Crystal record: CuAu5Sn4 (I4)

The starting structure is a calculated one from the Alexandria database (agm006132892).

Our DFT code relaxed the cell in r2SCAN, with our DFT code's soft PAW datasets, plane waves to 500 eV, Gaussian smearing of 0.1 eV. A copy was also relaxed with PBEsol (our DFT code) and the machine-learned potential PET-MAD-S 1.6.

Computing times, on virtual CPUs of a shared AMD EPYC server
Method | k-points | One run
r2SCAN (our DFT code) | 7×7×7 | 1.8 min on 2 CPUs
r2SCAN (VASP) | 7×7×7 | not given
PBEsol (our DFT code) | 7×7×7 | 2 min on 1 CPU
r2SCAN+SOC (our DFT code) | 7×7×7 | 3 min on 4 CPUs
HSE06 (our DFT code) | 7×7×7 | 1.8 min on 16 CPUs
PET-MAD-S 1.6 | n/a | under 1 s on 1 CPU
One run is the wall time to compute the 10-atom cell from scratch, at fixed geometry with those k-points, plus any analysis of its bands, orbitals and charges, which differs between methods.

The density of states is a broadened average over interpolated bands, and can be 20% or more from the value at the Fermi level itself.

The crystal is tetragonal (I4). Its primitive cell in JSON:
{"lattice_angstrom": [[-4.2695, 4.2695, 2.8469], [4.2695, -4.2695, 2.8469], [4.2695, 4.2695, -2.8469]], "species": ["Cu", "Sn", "Sn", "Sn", "Sn", "Au", "Au", "Au", "Au", "Au"], "fractional": [[0.0102, 0.0102, 0.0], [0.8237, 0.4566, 0.7713], [0.0524, 0.8237, 0.3672], [0.6853, 0.0524, 0.2287], [0.4566, 0.6853, 0.6328], [0.5443, 0.5443, 0.0], [0.3275, 0.9868, 0.8247], [0.5028, 0.3275, 0.3407], [0.1621, 0.5028, 0.1753], [0.9868, 0.1621, 0.6593]]}

At 0 K, PBEsol finds no imaginary vibration at the zone centre.

Property | r2SCAN | PBEsol | PET-MAD-S 1.6
Formation energy (eV/atom) | −0.063 | −0.129 | −0.040
Volume per atom (Å³) | 20.76 | 20.23 | 20.88
Bulk modulus (GPa) | n/a | 100 | 82
Density of states at E_F (states/eV per atom) | 0.40 | 0.43 | n/a
Highest phonon at Γ (cm⁻¹) | n/a | 187 | 174

It has no band gap in r2SCAN. It has none in HSE06 either.